Relaxed structures: Ta5NbN3

In Ta5NbN3, one N atom in 9 (site 2 of 2) was replaced by O or S. All runs used one cell of 27 atoms, in which the atoms and the lattice relaxed.

Ta5NbN3 (Cm), relaxed in PBE (VASP):
{"group": "Cm", "cell": {"a": 5.309, "b": 9.217, "c": 4.964, "beta": 90.02}, "sites": [["N", "2a", 0.4985, 0.5, 0], ["N", "4b", 0.0002, 0.332, 0.4996], ["Nb", "2a", 0.3323, 0, 0.7516], ["Ta", "2a", 0.1675, 0.5, 0.2504], ["Ta", "4b", 0.1673, 0.1664, 0.2462], ["Ta", "4b", 0.3334, 0.3334, 0.7532]]}

O substituting for N (site 2 of 2) in Ta5NbN3 (Cm), 1 in 9, relaxed in PBE (VASP):
27
Lattice="-5.3036 0 -4.9826 -2.6505 -4.6073 4.9813 -2.6505 4.6073 4.9813" pbc="T T T"
Ta -6.187 -1.536 -1.227
Nb -3.542 0 -1.237
Ta -6.187 1.536 -1.227
N -5.311 0 -0.004
O -0.008 0 -0.002
Ta -7.05 -3.05 1.232
Ta -4.415 -1.531 1.222
Ta -7.064 0 1.246
Ta -4.415 1.531 1.222
Ta -7.05 3.05 1.232
Ta -1.79 0 1.256
N -5.301 -3.059 2.488
N -7.954 -1.549 2.488
N -2.649 -1.548 2.488
N -7.954 1.549 2.488
N -2.649 1.548 2.488
N -5.301 3.059 2.488
Ta -3.549 -3.046 3.744
Nb -8.82 0 3.735
Nb -3.543 0 3.745
Ta -3.549 3.046 3.744
Ta -6.186 -1.533 3.755
Ta -6.186 1.533 3.755
N -5.31 0 4.984
Ta -4.412 -1.534 6.203
Ta -7.062 0 6.228
Ta -4.412 1.534 6.203

S substituting for N (site 2 of 2) in Ta5NbN3 (Cm), 1 in 9, relaxed in PBE (VASP):
27
Lattice="-5.3701 0 -5.0047 -2.6856 -4.6765 5.0052 -2.6856 4.6765 5.0052" pbc="T T T"
Ta -6.25 -1.537 -1.251
Nb -3.609 0 -1.263
Ta -6.25 1.537 -1.251
N -5.378 0 -0.016
Ta -4.471 -1.552 1.206
Ta -7.156 0 1.23
Ta -4.471 1.552 1.206
Ta -7.09 -3.001 1.284
Ta -1.912 0 1.316
Ta -7.09 3.001 1.284
N -5.37 -3.086 2.502
N -8.046 -1.565 2.5
N -2.693 -1.565 2.499
N -8.046 1.565 2.5
N -2.693 1.565 2.499
N -5.37 3.086 2.502
Ta -3.65 -2.988 3.722
Nb -8.827 0 3.707
Ta -3.65 2.988 3.722
Ta -6.268 -1.552 3.796
Nb -3.589 0 3.786
Ta -6.268 1.552 3.796
N -5.383 0 5.025
Ta -4.485 -1.535 6.254
Ta -7.135 0 6.28
Ta -4.485 1.535 6.254
S -5.372 0 9.996
